Relaxed structures: IrInO4

One point defect at a time was put into IrInO4: In-on-Ir antisite; Li interstitial. The perfect cell has 24 atoms. Its lattice was held, and the atoms relaxed.

A neutral In-on-Ir antisite in IrInO4 (P21/c), 24-atom cell, relaxed in r2SCAN:
24
Lattice="3.9522 0 5.2387 -1.7558 4.6981 5.2485 -1.7558 -4.6981 5.2485" pbc="T T T"
In 0 0 0
O 0.15 0.749 1.914
In -0.878 -2.349 2.624
In 1.976 0 2.619
In -0.878 2.349 2.624
O 0.845 -1.443 3.578
O -0.472 1.486 4.549
O -0.569 -3.095 4.62
Ir 1.098 -2.349 5.244
In -1.756 0 5.248
Ir 1.098 2.349 5.244
O 0.004 3.626 6.006
O 0.079 -0.998 6.146
O 1.198 1.417 6.99
O -1.434 0.729 7.208
Ir 0.22 0 7.868
O 1.875 -0.729 8.528
O -0.757 -1.417 8.745
O 0.362 0.998 9.589
O 0.437 -3.626 9.729
O 1.01 3.095 11.116
O 0.912 -1.486 11.187
O -0.405 1.443 12.158
O 0.291 -0.749 13.822

A neutral In-on-Ir antisite in IrInO4 (P21/c), 24-atom cell, relaxed in PBEsol:
24
Lattice="3.9661 0 5.2337 -1.7445 4.6907 5.2303 -1.7445 -4.6907 5.2303" pbc="T T T"
In 0 0 0
O 0.131 0.716 1.929
In -0.872 -2.345 2.615
In 1.983 0 2.617
In -0.872 2.345 2.615
O 0.867 -1.46 3.56
O -0.464 1.497 4.542
O -0.571 -3.065 4.626
Ir 1.111 -2.345 5.232
In -1.745 0 5.23
Ir 1.111 2.345 5.232
O 0.025 3.642 5.981
O 0.108 -0.975 6.127
O 1.203 1.432 6.979
O -1.423 0.71 7.198
Ir 0.239 0 7.847
O 1.9 -0.71 8.496
O -0.726 -1.432 8.715
O 0.369 0.975 9.567
O 0.452 -3.642 9.713
O 1.048 3.065 11.069
O 0.941 -1.497 11.152
O -0.39 1.46 12.135
O 0.346 -0.716 13.765

A neutral In-on-Ir antisite in IrInO4 (P21/c), 24-atom cell, relaxed in r2SCAN+rVV10:
24
Lattice="3.9424 0 5.2349 -1.7344 4.6885 5.2319 -1.7344 -4.6885 5.2319" pbc="T T T"
In 0 0 0
O 0.11 0.692 1.941
In -0.867 -2.344 2.616
In 1.971 0 2.617
In -0.867 2.344 2.616
O 2.132 0.992 4.52
O -0.603 -3.033 4.638
O -0.504 1.537 4.566
Ir 1.104 -2.344 5.233
In -1.734 0 5.232
Ir 1.104 2.344 5.233
O 0.132 -0.942 6.098
O 1.316 -3.191 6.934
O 1.172 1.468 7.01
O -1.434 0.692 7.209
Ir 0.237 0 7.849
O 1.908 -0.692 8.489
O -0.698 -1.468 8.688
O -0.842 3.191 8.764
O 0.341 0.942 9.601
O 0.978 -1.537 11.133
O 1.077 3.033 11.061
O -1.658 -0.992 11.179
O 0.364 -0.692 13.758

A neutral Li interstitial in IrInO4 (P21/c), 24-atom cell, relaxed in r2SCAN:
25
Lattice="3.9522 0 5.2387 -1.7558 4.6981 5.2485 -1.7558 -4.6981 5.2485" pbc="T T T"
O 0.293 0.808 1.907
O 0.976 -1.352 3.492
O -0.588 -3.067 4.582
O -0.584 1.598 4.641
In -1.687 4.617 5.211
O 0.057 -0.946 6.123
Li -1.127 -2.37 6.168
O 1.254 -3.274 6.965
O 1.184 1.366 6.974
O -1.493 0.753 7.249
Ir 0.235 -4.669 7.863
In 3.05 -2.307 7.89
Ir 0.175 -0.017 7.888
In 2.861 2.21 7.988
O 1.888 -0.698 8.568
O -0.805 -1.419 8.754
O 0.384 -3.732 9.599
O 0.358 0.979 9.587
Ir -0.635 -2.365 10.492
In 2.097 0.072 10.547
Ir -0.605 2.386 10.46
O 1.099 -1.672 11.218
O 1.068 3.092 11.165
O -1.625 -0.942 11.377
O 0.164 -0.722 13.757

A neutral Li interstitial in IrInO4 (P21/c), 24-atom cell, relaxed in PBEsol:
25
Lattice="3.9661 0 5.2337 -1.7445 4.6907 5.2303 -1.7445 -4.6907 5.2303" pbc="T T T"
O 0.3 0.792 1.913
O 0.992 -1.356 3.486
O -0.573 -3.048 4.574
O -0.572 1.606 4.638
O 0.081 -0.935 6.107
Li -1.103 -2.361 6.177
O 1.266 -3.261 6.945
O 1.192 1.37 6.952
O -1.481 0.735 7.233
Ir 0.253 -4.662 7.84
In 3.072 -2.302 7.873
Ir 0.193 -0.018 7.866
In 2.864 2.197 7.982
O 1.91 -0.682 8.538
O -0.78 -1.424 8.732
O 0.402 -3.731 9.568
O 0.376 0.973 9.557
In -3.421 -0.078 10.421
Ir -0.582 2.382 10.429
Ir -0.611 -2.361 10.461
In 2.117 0.069 10.524
O 1.096 3.074 11.125
O 1.12 -1.686 11.183
O -1.596 -0.933 11.342
O 0.199 -0.703 13.705

A neutral Li interstitial in IrInO4 (P21/c), 24-atom cell, relaxed in r2SCAN+rVV10:
25
Lattice="3.9424 0 5.2349 -1.7344 4.6885 5.2319 -1.7344 -4.6885 5.2319" pbc="T T T"
O 0.284 0.794 1.911
O -0.582 -3.044 4.575
O -0.582 1.597 4.641
Ir 1.125 2.325 5.234
O 0.078 -0.927 6.096
Li -1.089 -2.365 6.185
O 1.257 -3.249 6.954
O 1.179 1.375 6.967
O -1.486 0.738 7.235
Ir 0.254 -4.657 7.841
In 3.055 -2.297 7.873
Ir 0.186 -0.02 7.868
In 2.851 2.197 7.986
O 1.906 -0.687 8.542
O -0.781 -1.435 8.72
O -0.745 3.328 8.706
O 0.4 -3.737 9.582
O 0.369 0.962 9.57
In -3.399 -0.07 10.422
Ir -0.574 2.385 10.428
In 2.103 0.061 10.528
O 1.105 3.078 11.127
O 1.125 -1.683 11.193
O -1.583 -0.925 11.334
O 0.211 -0.704 13.711
